Ir3Au (P4/mmm)

This crystal was built from Ir3Rh (I4/mmm) by replacing Rh by Au, then relaxing it anew from a structure of space group P4/mmm.

We optimised the atoms and lattice with plane-wave r2SCAN in VASP, keeping the symmetry. We then ran RPA@r2SCAN (VASP) on the result. For comparison we relaxed it with the machine-learned potential PET-OMat-S.

Computing times, on virtual CPUs of a shared Intel Xeon server
Method | k-points | One run
r2SCAN (VASP) | 14×14×5 | not given
r2SCAN (GPAW) | 14×14×5 | 1.9 min on 6 CPUs
SCAN (VASP) | 14×14×5 | not given
OFR2 (VASP) | 14×14×5 | not given
RPA@r2SCAN (VASP) | n/a | not given
PET-OMat-S | n/a | under 1 s on 1 CPU
One run is the wall time to compute the 4-atom cell from scratch, at fixed geometry with those k-points, plus any analysis of its bands, orbitals and charges, which differs between methods. The RPA's time for a cell covers about twenty starts of its program, on the primitive cell and several k-meshes, which count as one run.

The RPA's numerical error is about 5 meV per atom in a crystal with a clear gap and 15 in one without, or at times three times that, so it doesn't resolve smaller differences. The Fermi velocity is from interpolated bands, which at times puts it 10 to 20% too low. The density of states is a broadened average over interpolated bands, and can be 20% or more from the value at the Fermi level itself.

Tetragonal, P4/mmm (No. 123), with a = 2.763 Å, c = 7.897 Å
Au 1a (0, 0, 0)
Ir 1b (0, 0, 1/2), 2h (1/2, 1/2, 0.267)

Property | Method and value
Formation energy (eV/atom) | r2SCAN gives 0.199, RPA@r2SCAN gives 0.186, PET-OMat-S gives 0.181
Volume per atom (Å³) | r2SCAN gives 15.07, PET-OMat-S gives 15.33
Bulk modulus (GPa) | PET-OMat-S gives 253
Density of states at E_F (states/eV per atom) | r2SCAN gives 0.77
Mean Fermi velocity (10⁵ m/s) | r2SCAN gives 5.4

It has no band gap in r2SCAN, and the states at the Fermi level are mainly Ir d.

At 0 K, PET-OMat-S finds no imaginary vibration in a supercell of 64 atoms. In r2SCAN another structure, of space group R-3m, lies 25 meV/atom lower. In RPA@r2SCAN (VASP), at the r2SCAN geometry, another structure, of space group R-3m, lies 24 meV/atom lower.